Relaxed structures: NbN

The outermost plane of Nb on both faces of a (10-10) film of NbN was replaced by Mo, Hf or Ta. The film has 16 atoms in its cell. They relaxed, at the in-plane lattice that an earlier step gave it.

A (10-10) film of NbN, about 10 Å thick, relaxed in PBEsol (VASP):
16
Lattice="2.9584 0 0 0 5.5115 0 0 0 22.39" pbc="T T F"
Nb 0 1.378 6.695
N 1.479 0.02 7.364
N 1.479 2.736 7.364
Nb 0 4.134 8.135
Nb 1.479 1.378 9.129
N 0 2.759 9.914
N 0 5.508 9.914
Nb 1.479 4.134 10.716
Nb 0 1.378 11.674
N 1.479 0.004 12.476
N 1.479 2.752 12.476
Nb 0 4.134 13.261
Nb 1.479 1.378 14.255
N 0 2.776 15.026
N 0 5.492 15.026
Nb 1.479 4.134 15.695

A (10-10) film of NbN, about 10 Å thick, with Mo for the outermost Nb, spin-polarized, relaxed in PBEsol (VASP):
16
Lattice="2.9584 0 0 0 5.5115 0 0 0 22.0141" pbc="T T F"
Mo 0 1.378 6.588
N 1.479 0.017 7.197
N 1.479 2.739 7.197
Nb 0 4.134 7.931
Nb 1.479 1.378 8.929
N 0 2.763 9.721
N 0 5.504 9.721
Nb 1.479 4.134 10.531
Nb 0 1.378 11.483
N 1.479 0.008 12.293
N 1.479 2.748 12.293
Nb 0 4.134 13.085
Nb 1.479 1.378 14.083
N 0 2.773 14.817
N 0 5.494 14.817
Mo 1.479 4.134 15.426

A (10-10) film of NbN, about 10 Å thick, with Hf for the outermost Nb, relaxed in PBEsol (VASP):
16
Lattice="2.9584 0 0 0 5.5115 0 0 0 22.0141" pbc="T T F"
Hf 0 1.378 6.45
N 1.479 2.765 7.137
N 1.479 5.502 7.137
Nb 0 4.134 7.944
Nb 1.479 1.378 8.947
N 0 2.766 9.73
N 0 5.501 9.73
Nb 1.479 4.134 10.526
Nb 0 1.378 11.488
N 1.479 0.01 12.284
N 1.479 2.745 12.284
Nb 0 4.134 13.068
Nb 1.479 1.378 14.071
N 0 0.009 14.877
N 0 2.747 14.877
Hf 1.479 4.134 15.564

A (10-10) film of NbN, about 10 Å thick, with Ta for the outermost Nb, relaxed in PBEsol (VASP):
16
Lattice="2.9584 0 0 0 5.5115 0 0 0 22.0141" pbc="T T F"
Ta 0 1.378 6.511
N 1.479 0.021 7.142
N 1.479 2.735 7.142
Nb 0 4.134 7.933
Nb 1.479 1.378 8.953
N 0 2.762 9.728
N 0 5.505 9.728
Nb 1.479 4.134 10.521
Nb 0 1.378 11.493
N 1.479 0.007 12.286
N 1.479 2.749 12.286
Nb 0 4.134 13.061
Nb 1.479 1.378 14.081
N 0 2.777 14.872
N 0 5.491 14.872
Ta 1.479 4.134 15.503
